Relaxed structures: PtSn4

A uniaxial stress strained PtSn4 along [001]. Positive strain is tensile. The atoms and the rest of the lattice relaxed, so that the only stress is the imposed one.

PtSn4 (Ccce), -3% uniaxial strain along [001], relaxed in r2SCAN (our DFT code) (doubtful: the k-mesh, or the interpolation on it, may be too coarse):
{"group": "Ccce", "origin": 2, "cell": {"a": 6.498, "b": 11.626, "c": 6.264}, "sites": [["Pt", "4a", 0, 0.25, 0.25], ["Sn", "16i", 0.1702, 0.1226, 0.5849]]}

PtSn4 (Ccce), -3% uniaxial strain along [001], relaxed in PBEsol (our DFT code) (doubtful: the k-mesh, or the interpolation on it, may be too coarse):
{"group": "Ccce", "origin": 2, "cell": {"a": 6.468, "b": 11.51, "c": 6.23}, "sites": [["Pt", "4a", 0, 0.25, 0.25], ["Sn", "16i", 0.1683, 0.1226, 0.5842]]}

PtSn4 (Ccce), -1.5% uniaxial strain along [001], relaxed in r2SCAN (our DFT code) (doubtful: the k-mesh, or the interpolation on it, may be too coarse):
{"group": "Ccce", "origin": 2, "cell": {"a": 6.48, "b": 11.532, "c": 6.361}, "sites": [["Pt", "4a", 0, 0.25, 0.25], ["Sn", "16i", 0.1683, 0.1235, 0.5852]]}

PtSn4 (Ccce), -1.5% uniaxial strain along [001], relaxed in PBEsol (our DFT code) (doubtful: the k-mesh, or the interpolation on it, may be too coarse):
{"group": "Ccce", "origin": 2, "cell": {"a": 6.446, "b": 11.426, "c": 6.326}, "sites": [["Pt", "4a", 0, 0.25, 0.25], ["Sn", "16i", 0.1665, 0.1233, 0.5841]]}

PtSn4 (Ccce), +1.5% uniaxial strain along [001], relaxed in r2SCAN (our DFT code) (doubtful: the k-mesh, or the interpolation on it, may be too coarse):
{"group": "Ccce", "origin": 2, "cell": {"a": 6.439, "b": 11.426, "c": 6.555}, "sites": [["Pt", "4a", 0, 0.25, 0.25], ["Sn", "16i", 0.1658, 0.1249, 0.5847]]}

PtSn4 (Ccce), +1.5% uniaxial strain along [001], relaxed in PBEsol (our DFT code) (doubtful: the k-mesh, or the interpolation on it, may be too coarse):
{"group": "Ccce", "origin": 2, "cell": {"a": 6.401, "b": 11.318, "c": 6.519}, "sites": [["Pt", "4a", 0, 0.25, 0.25], ["Sn", "16i", 0.1637, 0.1245, 0.5832]]}

PtSn4 (Ccce), +3% uniaxial strain along [001], relaxed in r2SCAN (our DFT code) (doubtful: the k-mesh, or the interpolation on it, may be too coarse):
{"group": "Ccce", "origin": 2, "cell": {"a": 6.418, "b": 11.401, "c": 6.652}, "sites": [["Pt", "4a", 0, 0.25, 0.25], ["Sn", "16i", 0.1651, 0.1253, 0.584]]}

PtSn4 (Ccce), +3% uniaxial strain along [001], relaxed in PBEsol (our DFT code) (doubtful: the k-mesh, or the interpolation on it, may be too coarse):
{"group": "Ccce", "origin": 2, "cell": {"a": 6.376, "b": 11.299, "c": 6.615}, "sites": [["Pt", "4a", 0, 0.25, 0.25], ["Sn", "16i", 0.1629, 0.1249, 0.5824]]}

PtSn4 (Ccce), +3% uniaxial strain along [001], relaxed in PBE (VASP) (doubtful: the k-mesh, or the interpolation on it, may be too coarse):
{"group": "Ccce", "origin": 2, "cell": {"a": 6.479, "b": 11.502, "c": 6.72}, "sites": [["Pt", "4a", 0, 0.25, 0.25], ["Sn", "16i", 0.1637, 0.1259, 0.5824]]}

PtSn4 (Ccce), +3% uniaxial strain along [001], other dimensions held, relaxed in r2SCAN (our DFT code) (doubtful: the k-mesh, or the interpolation on it, may be too coarse):
{"group": "Ccce", "origin": 2, "cell": {"a": 6.461, "b": 11.46, "c": 6.652}, "sites": [["Pt", "4a", 0, 0.25, 0.25], ["Sn", "16i", 0.1658, 0.1258, 0.5845]]}

PtSn4 (Ccce), +3% uniaxial strain along [001], other dimensions held, relaxed in PBEsol (our DFT code) (doubtful: the k-mesh, or the interpolation on it, may be too coarse):
{"group": "Ccce", "origin": 2, "cell": {"a": 6.425, "b": 11.361, "c": 6.615}, "sites": [["Pt", "4a", 0, 0.25, 0.25], ["Sn", "16i", 0.1637, 0.1255, 0.5828]]}
